Relaxed structures: CdZn6S7

In CdZn6S7, every Zn atom was replaced by Be, Mg or Hg. Each began in the structure of CdZn6S7, and the atoms and the lattice relaxed within its symmetry.

CdZn6S7 (R3m), relaxed in HISS:
{"group": "R3m", "cell": {"a": 3.85, "c": 66.428}, "sites": [["Cd", "3a", 0, 0, 0.6421], ["S", "3a", 0, 0, 0.0379], ["S", "3a", 0, 0, 0.1776], ["S", "3a", 0, 0, 0.3248], ["S", "3a", 0, 0, 0.4644], ["S", "3a", 0, 0, 0.6042], ["S", "3a", 0, 0, 0.7511], ["S", "3a", 0, 0, 0.8908], ["Zn", "3a", 0, 0, 0.073], ["Zn", "3a", 0, 0, 0.2127], ["Zn", "3a", 0, 0, 0.3598], ["Zn", "3a", 0, 0, 0.4995], ["Zn", "3a", 0, 0, 0.7862], ["Zn", "3a", 0, 0, 0.9259]]}

CdBe6S7 (R3m), relaxed in HISS:
{"group": "R3m", "cell": {"a": 3.505, "c": 61.329}, "sites": [["Be", "3a", 0, 0, 0.0776], ["Be", "3a", 0, 0, 0.2132], ["Be", "3a", 0, 0, 0.5013], ["Be", "3a", 0, 0, 0.6369], ["Be", "3a", 0, 0, 0.7895], ["Be", "3a", 0, 0, 0.9251], ["Cd", "3a", 0, 0, 0.3592], ["S", "3a", 0, 0, 0.1116], ["S", "3a", 0, 0, 0.2472], ["S", "3a", 0, 0, 0.3998], ["S", "3a", 0, 0, 0.5353], ["S", "3a", 0, 0, 0.6707], ["S", "3a", 0, 0, 0.8235], ["S", "3a", 0, 0, 0.9591]]}

CdBe6S7 (R3m), relaxed in HSE06:
{"group": "R3m", "cell": {"a": 3.511, "c": 61.489}, "sites": [["Be", "3a", 0, 0, 0.075], ["Be", "3a", 0, 0, 0.2105], ["Be", "3a", 0, 0, 0.3633], ["Be", "3a", 0, 0, 0.4986], ["Be", "3a", 0, 0, 0.7868], ["Be", "3a", 0, 0, 0.9223], ["Cd", "3a", 0, 0, 0.6407], ["S", "3a", 0, 0, 0.041], ["S", "3a", 0, 0, 0.1765], ["S", "3a", 0, 0, 0.3295], ["S", "3a", 0, 0, 0.4647], ["S", "3a", 0, 0, 0.6001], ["S", "3a", 0, 0, 0.7528], ["S", "3a", 0, 0, 0.8883]]}

CdMg6S7 (R3m), relaxed in HISS:
{"group": "R3m", "cell": {"a": 4.015, "c": 68.827}, "sites": [["Cd", "3a", 0, 0, 0.3576], ["Mg", "3a", 0, 0, 0.0724], ["Mg", "3a", 0, 0, 0.214], ["Mg", "3a", 0, 0, 0.5002], ["Mg", "3a", 0, 0, 0.6417], ["Mg", "3a", 0, 0, 0.7863], ["Mg", "3a", 0, 0, 0.9279], ["S", "3a", 0, 0, 0.108], ["S", "3a", 0, 0, 0.2496], ["S", "3a", 0, 0, 0.3943], ["S", "3a", 0, 0, 0.5357], ["S", "3a", 0, 0, 0.6772], ["S", "3a", 0, 0, 0.8218], ["S", "3a", 0, 0, 0.9634]]}

CdMg6S7 (R3m), relaxed in HSE06:
{"group": "R3m", "cell": {"a": 4.028, "c": 69.038}, "sites": [["Cd", "3a", 0, 0, 0.6424], ["Mg", "3a", 0, 0, 0.0722], ["Mg", "3a", 0, 0, 0.2136], ["Mg", "3a", 0, 0, 0.3584], ["Mg", "3a", 0, 0, 0.4998], ["Mg", "3a", 0, 0, 0.786], ["Mg", "3a", 0, 0, 0.9275], ["S", "3a", 0, 0, 0.0366], ["S", "3a", 0, 0, 0.1781], ["S", "3a", 0, 0, 0.323], ["S", "3a", 0, 0, 0.4643], ["S", "3a", 0, 0, 0.6056], ["S", "3a", 0, 0, 0.7505], ["S", "3a", 0, 0, 0.892]]}

CdHg6S7 (R3m), relaxed in HISS:
{"group": "R3m", "cell": {"a": 4.155, "c": 71.206}, "sites": [["Cd", "3a", 0, 0, 0.643], ["Hg", "3a", 0, 0, 0.0713], ["Hg", "3a", 0, 0, 0.2144], ["Hg", "3a", 0, 0, 0.3569], ["Hg", "3a", 0, 0, 0.5], ["Hg", "3a", 0, 0, 0.7857], ["Hg", "3a", 0, 0, 0.9287], ["S", "3a", 0, 0, 0.0356], ["S", "3a", 0, 0, 0.1786], ["S", "3a", 0, 0, 0.3211], ["S", "3a", 0, 0, 0.4643], ["S", "3a", 0, 0, 0.6073], ["S", "3a", 0, 0, 0.7499], ["S", "3a", 0, 0, 0.893]]}
